Computed properties of HfGeSi4N8 (Pm)

HfGeSi4N8 was modelled from SnGeSi4N8 (Pm; itself made from Si3N4 by substitution) by replacing Sn by Hf.

Structure relaxed by PBEsol in our DFT code. Also run on that structure: the hybrid HSE03 (VASP). Relaxed separately: the machine-learned potential SevenNet-l3i5+D3(BJ).

Computing times, on virtual CPUs of a shared Intel Xeon (Granite Rapids) server
Method | k-points | One run
PBEsol (our DFT code) | 4×8×4 | 1.8 min on 1 CPU
r2SCAN (VASP) | 4×8×4 | not given
HSE03 (VASP) | 2×5×2 | not given
SevenNet-l3i5+D3(BJ) | n/a | 1.1 s on 1 CPU
One run is the wall time to compute the 14-atom cell from scratch, at fixed geometry with those k-points, plus any analysis of its bands, orbitals and charges, which differs between methods.

data_HfGeSi4N8
_symmetry_space_group_name_H-M 'Pm'
_symmetry_Int_Tables_number 6
_cell_length_a 7.856
_cell_length_b 3.009
_cell_length_c 7.879
_cell_angle_alpha 90
_cell_angle_beta 118.13
_cell_angle_gamma 90
loop_
_atom_site_label
_atom_site_fract_x
_atom_site_fract_y
_atom_site_fract_z
N1 0.6756 0 0.3388
N2 0.301 0.5 0.6453
N3 0.2903 0 0.3289
N4 0.3361 0.5 0.0125
N5 0.9709 0.5 0.3059
N6 0.029 0 0.7075
N7 0.7097 0.5 0.6535
N8 0.6918 0 0.0061
Si1 0.1632 0.5 0.762
Si2 0.2207 0.5 0.4005
Si3 0.775 0 0.5887
Si4 0.8378 0 0.2483
Ge1 0.4112 0 0.1719
Hf1 0.5876 0.5 0.83

At 0 K, PBEsol finds no imaginary vibration at the zone centre.

Property | Method and value
Band gap (eV) | PBEsol gives 2.75, HSE03 gives 3.90
Formation energy (eV/atom) | PBEsol gives −1.008, SevenNet-l3i5+D3(BJ) gives −1.039
Volume per atom (Å³) | PBEsol gives 11.73, SevenNet-l3i5+D3(BJ) gives 11.79
Mean static permittivity | PBEsol gives 9.7
Bulk modulus (GPa) | PBEsol gives 199, SevenNet-l3i5+D3(BJ) gives 184
Harmonic-mean electron mass (m_e) | PBEsol gives 0.563

In PBEsol the gap is indirect; the valence edge is mainly N p. The tight-binding model GFN1-xTB disagrees on the bulk modulus, giving 125 GPa.